Computed properties of Co3Re (Imm2)

This crystal was built from Re (P63/mmc) by replacing 75% of the Re by Co in an ordered pattern.

Method
PBE: plane-wave DFT (VASP), gave the structure
PET-OMat-S: machine-learned potential, relaxed for itself

Computing times, on virtual CPUs of a shared server
Method | k-points | One run
PBE (VASP) | 14×14×14 | 4.5 min on 16 CPUs
PET-OMat-S | n/a | under 1 s on 1 CPU
One run is the wall time to compute the 4-atom cell from scratch, at fixed geometry with those k-points, plus any analysis of its bands, orbitals and charges, which differs between methods.

The plasma energy is the unscreened one, from the bands' slopes on the Fermi surface, which was sampled on a fine grid of its own, and not on the k-mesh. It is not the plasmon's energy, which is shifted by transitions between bands. Among metals that have been measured, Drude fits to optical data mostly come within 10% of such values for simple and noble metals. They are up to about 40% lower for transition metals and their compounds, and lower still for strongly correlated ones. The mean over directions is a root mean square. Spin-orbit coupling can matter with Re: in tests on metals with 5d elements, it lowered the plasma energy by 5% typically and 17% at most. The spins were started parallel, and another order may lie lower.

Properties
Property | Method and value
Formation energy (eV/atom) | PBE gives 0.073, PET-OMat-S gives 0.081
Spin moment per atom (μB) | PBE gives 0.66
Volume per atom (Å³) | PBE gives 11.66, PET-OMat-S gives 11.68
Drude plasma energy (mean over directions), in eV | PBE gives 4.80

It has no band gap in PBE, and the states at the Fermi level are mainly Co d.

Stability
At 0 K, PET-OMat-S finds no imaginary vibration in a supercell of 64 atoms. In PBE it is unstable against its elements.

Structure
The crystal is orthorhombic (Imm2). Its primitive cell in extended XYZ format, in Å:
4
Lattice="-2.5893 0 0 0 4.4121 0 1.2947 -2.2061 -4.0833" pbc="T T T"
Co -1.295 -0.749 -3.034
Co 0 1.457 -3.091
Co 0 2.949 -1.021
Re -1.295 0.755 -1.021